Relaxed structures: FeO

Biaxial strain was applied to FeO in the (001) plane. Positive strain is tensile. The atoms and the rest of the lattice relaxed, so that the only stress is the imposed one.

FeO (Fm-3m), -1% biaxial strain in the (001) plane, spin-polarized, relaxed in PBEsol (VASP):
{"group": "I4/mmm", "cell": {"a": 2.974, "c": 4.293}, "sites": [["Fe", "2a", 0, 0, 0], ["O", "2b", 0, 0, 0.5]]}

FeO (Fm-3m), -0.5% biaxial strain in the (001) plane, spin-polarized, relaxed in PBEsol (VASP):
{"group": "I4/mmm", "cell": {"a": 2.989, "c": 4.271}, "sites": [["Fe", "2a", 0, 0, 0], ["O", "2b", 0, 0, 0.5]]}

FeO (Fm-3m), +0.5% biaxial strain in the (001) plane, spin-polarized, relaxed in PBEsol (VASP):
{"group": "I4/mmm", "cell": {"a": 3.019, "c": 4.227}, "sites": [["Fe", "2a", 0, 0, 0], ["O", "2b", 0, 0, 0.5]]}

FeO (Fm-3m), +1% biaxial strain in the (001) plane, spin-polarized, relaxed in PBEsol (VASP):
{"group": "I4/mmm", "cell": {"a": 3.034, "c": 4.207}, "sites": [["Fe", "2a", 0, 0, 0], ["O", "2b", 0, 0, 0.5]]}

FeO (Fm-3m), +1% biaxial strain in the (001) plane, other dimensions held, spin-polarized, relaxed in PBEsol (VASP):
{"group": "I4/mmm", "cell": {"a": 3.034, "c": 4.249}, "sites": [["Fe", "2a", 0, 0, 0], ["O", "2b", 0, 0, 0.5]]}
